Relaxed structures: Sr2MnGe2O7

In Sr2MnGe2O7, one O atom in 28 (site 2 of 3) was replaced by N, P or S. All runs used one cell of 48 atoms, in which the atoms and the lattice relaxed.

Sr2MnGe2O7 (P-421m), spin-polarized, relaxed in r2SCAN:
{"group": "P-42_1m", "cell": {"a": 8.281, "c": 5.317}, "sites": [["Ge", "4e", 0.1411, 0.3589, 0.9451], ["Mn", "2a", 0, 0, 0], ["O", "2c", 0, 0.5, 0.8137], ["O", "4e", 0.1383, 0.3617, 0.269], ["O", "8f", 0.0808, 0.1837, 0.7851], ["Sr", "4e", 0.166, 0.666, 0.4939]]}

Sr2MnGe2O7 (P-421m), spin-polarized, relaxed in PBEsol:
{"group": "P-42_1m", "cell": {"a": 8.239, "c": 5.3}, "sites": [["Ge", "4e", 0.1418, 0.3582, 0.9473], ["Mn", "2a", 0, 0, 0], ["O", "2c", 0, 0.5, 0.8106], ["O", "4e", 0.138, 0.362, 0.2737], ["O", "8f", 0.0815, 0.1814, 0.7842], ["Sr", "4e", 0.1659, 0.6659, 0.4933]]}

N substituting for O (site 2 of 3) in Sr2MnGe2O7 (P-421m), 1 in 28, spin-polarized, relaxed in r2SCAN:
48
Lattice="8.2709 -0.0078 5.3298 -0.0039 8.267 5.3239 0.0078 -8.2709 5.3298" pbc="T T T"
Sr 1.375 -2.806 2.692
Sr 2.76 1.371 2.683
N 1.118 3.014 3.759
O 1.555 -0.597 4.177
O 3.312 -2.69 4.356
O 4.254 -0.123 4.388
Ge 2.945 -1.138 5.092
Ge 5.27 1.186 5.092
Mn 0.002 0.05 5.314
Mn 4.081 4.129 5.314
Ge 1.212 -5.343 5.533
Ge 1.116 3.015 5.497
O 0.786 -6.848 6.321
O 2.717 -4.918 6.321
O 0.056 -4.188 6.258
O 5.57 -3.351 6.397
O 7.483 -1.439 6.397
O 0.59 1.586 6.47
O 2.545 3.542 6.47
O 2.932 -1.06 6.813
O 5.192 1.199 6.813
O 3.103 7.029 6.826
Sr 2.705 1.426 7.825
Sr 6.946 -5.514 8.022
Sr 5.458 -1.327 7.98
Sr 1.382 -2.858 8.062
Sr 6.99 2.749 8.062
O 1.158 2.974 9.14
O 7.174 -3.043 9.166
O 7.062 5.332 9.182
O 4.736 -5.694 9.507
O 3.697 -2.499 9.503
O 6.631 0.435 9.503
O 6.829 -7.452 9.686
O 1.424 -0.975 9.744
O 5.106 2.708 9.744
O 3.882 0.249 9.761
Ge 3.019 -1.18 10.438
Ge 5.311 1.113 10.438
Mn 4.168 4.137 10.631
Mn 8.257 8.226 10.631
Ge 7.147 -3.015 10.89
Ge 7.071 5.323 10.902
O 5.693 -3.525 11.733
O 7.656 -1.562 11.733
O 8.208 4.186 11.653
O 5.373 1.021 12.155
Sr 5.536 -1.404 13.204

N substituting for O (site 2 of 3) in Sr2MnGe2O7 (P-421m), 1 in 28, spin-polarized, relaxed in PBEsol:
48
Lattice="8.2312 -0.0056 5.3157 0.0004 8.2252 5.3065 0.0056 -8.2312 5.3157" pbc="T T T"
Sr 1.364 -2.792 2.683
Sr 2.755 1.358 2.683
N 1.108 3.005 3.719
O 1.552 -0.547 4.158
O 3.212 -2.714 4.382
O 4.286 -0.173 4.378
Ge 2.923 -1.128 5.099
Ge 5.241 1.19 5.099
Mn 4.055 4.112 5.294
Ge 1.223 -5.336 5.505
Ge 1.107 3.006 5.461
O 0.815 -6.85 6.308
O 2.737 -4.928 6.308
O 0.065 -4.178 6.252
O 5.507 -3.299 6.368
O 7.411 -1.395 6.368
O 0.579 1.572 6.448
O 2.541 3.533 6.448
O 2.908 -1.028 6.827
O 5.141 1.205 6.827
O 3.112 6.982 6.836
Sr 2.689 1.424 7.78
Sr 5.42 -1.307 7.946
Sr 6.91 -5.482 7.999
Sr 1.379 -2.853 8.039
Sr 6.966 2.733 8.039
O 7.152 -3.039 9.104
O 1.159 2.954 9.088
O 7.034 5.305 9.118
O 4.665 -5.67 9.474
O 3.712 -2.489 9.469
O 6.601 0.4 9.469
O 6.833 -7.33 9.697
O 1.393 -1.039 9.75
O 3.831 0.282 9.739
O 5.152 2.72 9.75
Ge 3.011 -1.184 10.427
Ge 5.296 1.102 10.427
Mn 8.232 0.052 10.609
Mn 4.149 4.111 10.589
Ge 7.119 -3.006 10.835
Ge 7.025 5.314 10.846
O 8.16 4.178 11.628
O 5.656 -3.515 11.686
O 7.628 -1.543 11.686
O 5.362 0.995 12.152
Sr 5.521 -1.408 13.136
Mn 8.233 -0.041 15.904

P substituting for O (site 2 of 3) in Sr2MnGe2O7 (P-421m), 1 in 28, spin-polarized, relaxed in r2SCAN:
48
Lattice="8.1932 -0.051 5.3371 -0.1724 8.3146 5.5246 0.051 -8.1932 5.3371" pbc="T T T"
Sr 1.374 -2.759 2.772
P 1.295 2.776 3.97
O 3.563 -2.538 4.197
O 3.964 0.107 4.318
O 1.379 -0.873 4.387
Ge 2.951 -1.154 5.095
Ge 5.225 1.12 5.095
Mn 0.095 0.263 5.381
Mn 3.808 3.976 5.381
Ge 1.075 -5.146 5.659
Ge 1.079 2.992 6.096
O 0.634 -6.656 6.431
O 2.585 -4.705 6.431
O 5.62 -3.505 6.435
O 7.576 -1.549 6.435
O 3.012 -1.121 6.822
O 5.192 1.059 6.822
O 0.505 1.534 6.936
O 2.537 3.566 6.936
O 2.82 7.111 6.897
Sr 2.95 -7.021 7.591
Sr 5.458 -1.386 7.928
Sr 1.221 -2.482 8.035
Sr 6.553 2.85 8.035
Sr 6.881 -5.496 8.109
Sr 2.686 1.385 8.241
O 6.982 -2.911 9.245
O 6.928 5.285 9.407
O 6.66 -7.685 9.534
O 0.889 3.182 9.46
O 4.995 -5.501 9.724
O 3.211 -2.643 9.658
O 1.505 -0.474 9.669
O 6.714 0.86 9.658
O 4.545 2.566 9.669
O 4.202 -0.131 9.828
Ge 2.896 -1.163 10.511
Ge 5.234 1.175 10.511
Mn -0.09 0.125 10.784
Mn 3.946 4.161 10.784
Ge 6.912 -2.84 10.961
Ge 6.922 5.291 11.14
O 8.09 -4.019 11.7
O 5.427 -3.337 11.786
O 7.408 -1.356 11.786
O 8.055 4.158 11.968
O 5.153 1.2 12.234
Sr 5.375 -1.304 13.468

P substituting for O (site 2 of 3) in Sr2MnGe2O7 (P-421m), 1 in 28, spin-polarized, relaxed in PBEsol:
48
Lattice="8.1261 -0.0567 5.3022 -0.1997 8.2691 5.5232 0.0567 -8.1261 5.3022" pbc="T T T"
Sr 1.366 -2.742 2.757
P 1.313 2.722 3.975
O 3.535 -2.53 4.166
O 3.918 0.116 4.28
O 1.325 -0.89 4.385
Ge 2.916 -1.15 5.086
Ge 5.184 1.119 5.086
Mn 0.12 0.301 5.36
Mn 3.734 3.914 5.36
Ge 1.053 -5.088 5.625
Ge 1.058 2.976 6.085
O 0.617 -6.608 6.404
O 2.573 -4.652 6.404
O 5.55 -3.475 6.37
O 7.51 -1.516 6.37
O 2.988 -1.11 6.82
O 5.144 1.047 6.82
O 0.475 1.514 6.945
O 2.52 3.56 6.945
O 2.779 7.078 6.914
Sr 2.92 -6.955 7.529
Sr 5.416 -1.381 7.855
Sr 1.2 -2.468 8.021
Sr 6.503 2.835 8.021
Sr 6.833 -5.457 8.059
Sr 2.674 1.361 8.192
O 6.921 -2.887 9.154
O 6.862 5.242 9.325
O 0.835 3.2 9.418
O 6.622 -7.626 9.468
O 3.13 -2.651 9.632
O 1.483 -0.437 9.628
O 6.686 0.905 9.632
O 4.471 2.551 9.628
O 4.982 -5.417 9.687
O 4.201 -0.166 9.773
Ge 2.864 -1.154 10.486
Ge 5.189 1.17 10.486
Mn -0.092 0.159 10.726
Mn 3.876 4.127 10.726
Ge 6.826 -2.791 10.876
Ge 6.836 5.268 11.067
O 8.002 -3.967 11.659
O 5.323 -3.281 11.699
O 7.316 -1.288 11.699
O 7.961 4.143 11.931
O 5.083 1.199 12.216
Sr 5.304 -1.269 13.395

S substituting for O (site 2 of 3) in Sr2MnGe2O7 (P-421m), 1 in 28, spin-polarized, relaxed in r2SCAN:
48
Lattice="8.2857 -0.0029 5.3609 -0.0478 8.3306 5.4304 0.0029 -8.2857 5.3609" pbc="T T T"
Sr 1.378 -2.77 2.769
S 1.176 2.965 3.827
O 3.581 -2.558 4.21
O 1.451 -0.811 4.321
O 4.038 0.104 4.331
Ge 2.987 -1.148 5.079
Ge 5.289 1.155 5.079
Mn 0.006 0.084 5.403
Mn 4.057 4.135 5.403
Ge 1.126 -5.267 5.628
Ge 1.151 2.99 5.937
O 0.679 -6.769 6.407
O 2.628 -4.821 6.407
O 5.675 -3.498 6.515
O 7.64 -1.534 6.515
O 0.628 1.517 6.732
O 2.625 3.513 6.732
O 3.046 -1.12 6.805
O 5.261 1.095 6.805
O 2.944 7.159 6.829
Sr 2.916 -7.057 7.706
Sr 1.307 -2.544 8.009
Sr 5.52 -1.378 8.006
Sr 6.686 2.835 8.009
Sr 6.915 -5.522 8.13
Sr 5.503 6.922 8.113
Sr 2.754 1.388 8.152
O 7.082 -2.941 9.317
O 1.029 3.113 9.333
O 7.081 5.343 9.387
O 6.702 -7.725 9.57
O 3.39 -2.627 9.613
O 1.53 -0.571 9.612
O 6.768 0.751 9.613
O 4.713 2.611 9.612
O 4.955 -5.595 9.682
O 4.182 -0.04 9.793
Ge 2.953 -1.17 10.463
Ge 5.311 1.188 10.463
Mn 4.124 4.192 10.754
Ge 7.067 -2.926 11.037
Ge 7.09 5.334 11.113
O 8.248 -4.106 11.727
O 5.613 -3.426 11.899
O 7.568 -1.472 11.899
O 8.243 4.181 11.893
O 5.269 1.195 12.19
Mn 8.235 0.014 16.115

S substituting for O (site 2 of 3) in Sr2MnGe2O7 (P-421m), 1 in 28, spin-polarized, relaxed in PBEsol:
48
Lattice="8.239 0.0007 5.3322 -0.0541 8.2938 5.4172 -0.0007 -8.239 5.3322" pbc="T T T"
Sr 1.378 -2.767 2.753
S 1.162 2.957 3.777
O 3.59 -2.541 4.176
O 1.403 -0.861 4.328
O 3.974 0.146 4.307
Ge 2.966 -1.146 5.074
Ge 5.266 1.154 5.074
Mn 0.008 0.09 5.388
Mn 4.03 4.112 5.388
Ge 1.111 -5.231 5.59
Ge 1.153 2.967 5.895
O 0.672 -6.745 6.373
O 2.625 -4.792 6.373
O 5.631 -3.48 6.469
O 7.6 -1.511 6.469
O -0.043 4.163 6.518
O 0.634 1.491 6.713
O 2.629 3.486 6.713
O 3.042 -1.12 6.807
O 5.24 1.078 6.807
O 2.92 7.14 6.833
Sr 2.888 -7.007 7.647
Sr 5.492 -1.372 7.938
Sr 1.267 -2.505 7.987
Sr 6.625 2.853 7.987
Sr 6.886 -5.497 8.085
Sr 2.743 1.377 8.122
Sr 5.454 6.906 8.081
O 7.031 -2.911 9.245
O 1.001 3.119 9.274
O 7.045 5.314 9.31
O 6.66 -7.71 9.508
O 3.301 -2.647 9.585
O 1.517 -0.521 9.563
O 6.767 0.819 9.585
O 4.641 2.603 9.563
O 4.98 -5.522 9.66
O 4.201 -0.081 9.735
Ge 2.926 -1.162 10.431
Ge 5.282 1.193 10.431
Mn 4.09 4.177 10.703
Ge 7.006 -2.886 10.972
Ge 7.046 5.314 11.043
O 8.188 -4.068 11.689
O 5.547 -3.38 11.851
O 7.499 -1.427 11.851
O 5.219 1.201 12.166
Mn 8.182 0.031 16.035
